Computed properties of Ge5Si7 (Pmm2)

The starting structure is that of Si (Fd-3m), with 5/12 of the Si replaced by Ge in one ordered arrangement.

Structure relaxed by PBEsol in the program GPAW. Also run on that structure: the hybrid HSE03 (VASP) and r2SCAN (VASP). Relaxed separately: the machine-learned potential PET-OMAD-S.

Computing times, on virtual CPUs of a shared server
Method | k-points | One run
PBEsol (GPAW) | 6×6×2 | 2.7 min on 2 CPUs
r2SCAN (VASP) | 6×6×2 | not given
HSE03 (VASP) | 4×4×1 | not given
PET-OMAD-S | n/a | under 1 s on 1 CPU
One run is the wall time to compute the 12-atom cell from scratch, at fixed geometry with those k-points, plus any analysis of its bands, orbitals and charges, which differs between methods.

data_Ge5Si7
_symmetry_space_group_name_H-M 'Pmm2'
_symmetry_Int_Tables_number 25
_cell_length_a 3.918
_cell_length_b 3.921
_cell_length_c 16.566
_cell_angle_alpha 90
_cell_angle_beta 90
_cell_angle_gamma 90
loop_
_atom_site_label
_atom_site_fract_x
_atom_site_fract_y
_atom_site_fract_z
Si1 0.5 0 0.2465
Si2 0 0 0.1661
Si3 0 0.5 0.4145
Si4 0.5 0 0.5824
Si5 0.5 0 0.9174
Si6 0 0 0.8374
Si7 0 0.5 0.0858
Ge1 0.5 0.5 0.3307
Ge2 0 0 0.4984
Ge3 0 0.5 0.7536
Ge4 0.5 0.5 0.6658
Ge5 0.5 0.5 0.0016

Property | Method and value
Band gap (eV) | PBEsol gives 0.34, HSE03 gives 0.88, r2SCAN gives 0.65
Formation energy (eV/atom) | PBEsol gives 0.023, PET-OMAD-S gives 0.010
Volume per atom (Å³) | PBEsol gives 21.21, PET-OMAD-S gives 21.01
Bulk modulus (GPa) | PET-OMAD-S gives 79
Harmonic-mean hole mass (m_e) | PBEsol gives 0.16, r2SCAN gives 0.17

In PBEsol the gap is nearly direct; the valence edge is mainly Si p and Ge p. The tight-binding model GFN1-xTB disagrees on the volume per atom, giving 22.94 Å³.

At 0 K, PET-OMAD-S finds no imaginary vibration in a supercell of 48 atoms. In PBEsol it is unstable against its elements.